Computed properties of LaCuTa2O7 (I-4m2)

This crystal was built from LaAgTa2O7 (I-4m2) by replacing Ag by Cu.

Method
Structure relaxed by PBEsol in the program VASP. Relaxed separately: the machine-learned potential SevenNet-l3i5 and PBE (our DFT code).

Computing times, on virtual CPUs of a shared Intel Xeon (Granite Rapids) server
Method | k-points | One run
PBEsol (VASP) | 8×8×8 | not given
PBE (our DFT code) | 8×8×8 | 52 s on 1 CPU
r2SCAN (our DFT code) | 8×8×8 | 93 s on 1 CPU
SevenNet-l3i5 | n/a | under 1 s on 1 CPU
One run is the wall time to compute the 11-atom cell from scratch, at fixed geometry with those k-points, plus any analysis of its bands, orbitals and charges, which differs between methods.

A machine-learned potential finds that this structure, once disturbed, distorts and gains at least 32 meV per atom. The density of states is a broadened average over interpolated bands, and can be 20% or more from the value at the Fermi level itself. The orbitals' densities at the program's own Fermi level add up to more than the PBEsol density of states. Two such values in three are over 10% too low, and some by half.

Structure
The crystal is tetragonal (I-4m2). Its primitive cell in JSON:
{"lattice_angstrom": [[-2.7324, 0.0, 2.7324], [2.7324, 0.0, 2.7324], [0.0, 9.5703, 2.7324]], "species": ["O", "O", "O", "O", "O", "O", "O", "Cu", "La", "Ta", "Ta"], "fractional": [[0.0924, 0.5924, 0.8153], [0.5959, 0.0959, 0.8082], [0.9041, 0.4041, 0.1918], [0.4076, 0.9076, 0.1847], [0.2868, 0.2868, 0.4264], [0.7132, 0.7132, 0.5736], [0.5, 0.5, 0.0], [0.25, 0.75, 0.5], [0.0, 0.0, 0.0], [0.3824, 0.3824, 0.2352], [0.6176, 0.6176, 0.7648]]}

Properties
Property | PBEsol | SevenNet-l3i5 | PBE
Formation energy (eV/atom) | −2.712 | −2.645 | −2.620
Volume per atom (Å³) | 12.99 | 13.64 | 13.64
Bulk modulus (GPa) | n/a | 114 | n/a
Density of states within 0.4 eV of E_F (states/eV per atom) | 0.15 | n/a | 0.14

It has no band gap in PBEsol, and the states at the Fermi level are mainly Ta d and Cu d.

Stability
At 0 K, SevenNet-l3i5 finds it unstable, with imaginary vibration in a supercell of 44 atoms (down to 118i cm⁻¹).